Pb2MgSeTe2 (I4/mmm)

Pb2MgSeTe2 was modelled from Pb2CdSeTe2 (I4/mmm; itself made from PbTe by substitution) by replacing Cd by Mg.

Structure relaxed by r2SCAN in our DFT code. Relaxed separately: PBEsol (our DFT code) and the machine-learned potential PET-OMat-S.

Computing times, on virtual CPUs of a shared AMD EPYC server
Method | k-points | One run
r2SCAN (our DFT code) | 8×8×8 | 71 s on 1 CPU
r2SCAN (VASP) | 8×8×8 | not given
PBEsol (our DFT code) | 8×8×8 | 46 s on 1 CPU
OFR2 (VASP) | 8×8×8 | not given
HISS (our DFT code) | 4×4×4 | 47 s on 2 CPUs
HSE06 (our DFT code) | 8×8×8 | 46 s on 12 CPUs
PET-OMat-S | n/a | under 1 s on 1 CPU
One run is the wall time to compute the 6-atom cell from scratch, at fixed geometry with those k-points, plus any analysis of its bands, orbitals and charges, which differs between methods.

A machine-learned potential finds that this structure, once disturbed, distorts and gains at least 48 meV per atom. Spin-orbit coupling is left out of the properties listed below, though the crystal holds Pb and Te.

data_Pb2MgSeTe2
_symmetry_space_group_name_H-M 'I4/mmm'
_symmetry_Int_Tables_number 139
_cell_length_a 4.513
_cell_length_b 4.513
_cell_length_c 18.41
_cell_angle_alpha 90
_cell_angle_beta 90
_cell_angle_gamma 90
loop_
_atom_site_label
_atom_site_fract_x
_atom_site_fract_y
_atom_site_fract_z
Se1 0 0 0
Mg1 0 0 0.5
Te1 0 0 0.3455
Pb1 0 0 0.1571

At 0 K, PBEsol finds it unstable, with imaginary vibration at the zone centre (down to 124i cm⁻¹).

Property | r2SCAN | PBEsol | PET-OMat-S
Band gap (eV) | 1.02 | 0.48 | n/a
Formation energy (eV/atom) | −0.681 | −0.535 | −0.557
Volume per atom (Å³) | 31.25 | 30.02 | 31.78
Bulk modulus (GPa) | n/a | n/a | 33
Harmonic-mean electron mass (m_e) | 0.215 | 0.181 | n/a
Harmonic-mean hole mass (m_e) | 0.16 | n/a | n/a

In r2SCAN the gap is indirect; the valence edge is mainly Te p and Pb s; the conduction edge is mainly Mg s and Pb p. Local-orbital LDA in the program CP2K disagrees on the band gap, giving 0.16 eV. The hybrid HISS in our DFT code disagrees on the band gap, giving 1.29 eV.